Relaxed structures: Cd4Hg2Se5Te

In Cd4Hg2Se5Te, one Hg atom in 6 (site 2 of 2) was replaced by Al or Ga. All runs used one cell of 36 atoms, in which the atoms and the lattice relaxed.

Cd4Hg2Se5Te (P3m1), relaxed in vdW-DF3-opt1 (Quantum ESPRESSO):
{"group": "P3m1", "cell": {"a": 4.379, "c": 21.575}, "sites": [["Cd", "1a", 0, 0, 0.4956], ["Cd", "1a", 0, 0, 0.8423], ["Cd", "1b", "1/3", "2/3", 0.0045], ["Cd", "1b", "1/3", "2/3", 0.6567], ["Hg", "1a", 0, 0, 0.1674], ["Hg", "1b", "1/3", "2/3", 0.332], ["Se", "1a", 0, 0, 0.0427], ["Se", "1a", 0, 0, 0.3728], ["Se", "1b", "1/3", "2/3", 0.208], ["Se", "1b", "1/3", "2/3", 0.5349], ["Se", "1b", "1/3", "2/3", 0.8808], ["Te", "1a", 0, 0, 0.7106]]}

Al substituting for Hg (site 2 of 2) in Cd4Hg2Se5Te (P3m1), 1 in 6, relaxed in r2SCAN (our DFT code):
{"group": "P31m", "cell": {"a": 7.628, "c": 21.407}, "sites": [["Al", "1a", 0, 0, 0.8324], ["Cd", "1a", 0, 0, 0.1615], ["Cd", "1a", 0, 0, 0.4993], ["Cd", "2b", "1/3", "2/3", 0.1552], ["Cd", "2b", "1/3", "2/3", 0.5078], ["Cd", "3c", 0, 0.6616, 0.3425], ["Cd", "3c", 0, 0.6673, 0.9937], ["Hg", "2b", "1/3", "2/3", 0.831], ["Hg", "3c", 0, 0.6743, 0.6674], ["Se", "1a", 0, 0, 0.6241], ["Se", "1a", 0, 0, 0.9469], ["Se", "2b", "1/3", "2/3", 0.633], ["Se", "2b", "1/3", "2/3", 0.9579], ["Se", "3c", 0, 0.6625, 0.4663], ["Se", "3c", 0, 0.6711, 0.1178], ["Se", "3c", 0, 0.6985, 0.7963], ["Te", "1a", 0, 0, 0.2933], ["Te", "2b", "1/3", "2/3", 0.2881]]}

Al substituting for Hg (site 2 of 2) in Cd4Hg2Se5Te (P3m1), 1 in 6, relaxed in PBEsol (our DFT code):
{"group": "P31m", "cell": {"a": 7.562, "c": 21.227}, "sites": [["Al", "1a", 0, 0, 0.1676], ["Cd", "1a", 0, 0, 0.5005], ["Cd", "1a", 0, 0, 0.8388], ["Cd", "2b", "1/3", "2/3", 0.4928], ["Cd", "2b", "1/3", "2/3", 0.8443], ["Cd", "3c", 0, 0.6623, 0.6575], ["Cd", "3c", 0, 0.6678, 0.0059], ["Hg", "2b", "1/3", "2/3", 0.1679], ["Hg", "3c", 0, 0.6734, 0.3337], ["Se", "1a", 0, 0, 0.0523], ["Se", "1a", 0, 0, 0.3752], ["Se", "2b", "1/3", "2/3", 0.0422], ["Se", "2b", "1/3", "2/3", 0.367], ["Se", "3c", 0, 0.6629, 0.5336], ["Se", "3c", 0, 0.6706, 0.882], ["Se", "3c", 0, 0.694, 0.2044], ["Te", "1a", 0, 0, 0.707], ["Te", "2b", "1/3", "2/3", 0.7116]]}

Al substituting for Hg (site 2 of 2) in Cd4Hg2Se5Te (P3m1), 1 in 6, relaxed in vdW-DF3-opt1 (Quantum ESPRESSO):
{"group": "P31m", "cell": {"a": 7.597, "c": 21.358}, "sites": [["Al", "1a", 0, 0, 0.1672], ["Cd", "1a", 0, 0, 0.5015], ["Cd", "1a", 0, 0, 0.8382], ["Cd", "2b", "1/3", "2/3", 0.4922], ["Cd", "2b", "1/3", "2/3", 0.8448], ["Cd", "3c", 0, 0.6612, 0.6573], ["Cd", "3c", 0, 0.6681, 0.006], ["Hg", "2b", "1/3", "2/3", 0.1681], ["Hg", "3c", 0, 0.6743, 0.3336], ["Se", "1a", 0, 0, 0.0526], ["Se", "1a", 0, 0, 0.3761], ["Se", "2b", "1/3", "2/3", 0.0421], ["Se", "2b", "1/3", "2/3", 0.3667], ["Se", "3c", 0, 0.6621, 0.5336], ["Se", "3c", 0, 0.6711, 0.8822], ["Se", "3c", 0, 0.6959, 0.2043], ["Te", "1a", 0, 0, 0.7065], ["Te", "2b", "1/3", "2/3", 0.7121]]}

Ga substituting for Hg (site 2 of 2) in Cd4Hg2Se5Te (P3m1), 1 in 6, spin-polarized, relaxed in r2SCAN (our DFT code):
{"group": "P31m", "cell": {"a": 7.633, "c": 21.405}, "sites": [["Cd", "1a", 0, 0, 0.161], ["Cd", "1a", 0, 0, 0.5], ["Cd", "2b", "1/3", "2/3", 0.1554], ["Cd", "2b", "1/3", "2/3", 0.5073], ["Cd", "3c", 0, 0.6623, 0.3424], ["Cd", "3c", 0, 0.6671, 0.9937], ["Ga", "1a", 0, 0, 0.8322], ["Hg", "2b", "1/3", "2/3", 0.8308], ["Hg", "3c", 0, 0.6734, 0.6675], ["Se", "1a", 0, 0, 0.6248], ["Se", "1a", 0, 0, 0.9482], ["Se", "2b", "1/3", "2/3", 0.6325], ["Se", "2b", "1/3", "2/3", 0.9577], ["Se", "3c", 0, 0.6631, 0.4663], ["Se", "3c", 0, 0.6705, 0.1179], ["Se", "3c", 0, 0.6945, 0.7963], ["Te", "1a", 0, 0, 0.2928], ["Te", "2b", "1/3", "2/3", 0.2883]]}

Ga substituting for Hg (site 2 of 2) in Cd4Hg2Se5Te (P3m1), 1 in 6, spin-polarized, relaxed in PBEsol (our DFT code):
{"group": "P31m", "cell": {"a": 7.565, "c": 21.227}, "sites": [["Cd", "1a", 0, 0, 0.5], ["Cd", "1a", 0, 0, 0.8391], ["Cd", "2b", "1/3", "2/3", 0.4932], ["Cd", "2b", "1/3", "2/3", 0.8441], ["Cd", "3c", 0, 0.6628, 0.6576], ["Cd", "3c", 0, 0.6675, 0.0059], ["Ga", "1a", 0, 0, 0.1678], ["Hg", "2b", "1/3", "2/3", 0.1681], ["Hg", "3c", 0, 0.6726, 0.3337], ["Se", "1a", 0, 0, 0.0512], ["Se", "1a", 0, 0, 0.3746], ["Se", "2b", "1/3", "2/3", 0.0424], ["Se", "2b", "1/3", "2/3", 0.3675], ["Se", "3c", 0, 0.6633, 0.5337], ["Se", "3c", 0, 0.6701, 0.8819], ["Se", "3c", 0, 0.6906, 0.2045], ["Te", "1a", 0, 0, 0.7073], ["Te", "2b", "1/3", "2/3", 0.7114]]}
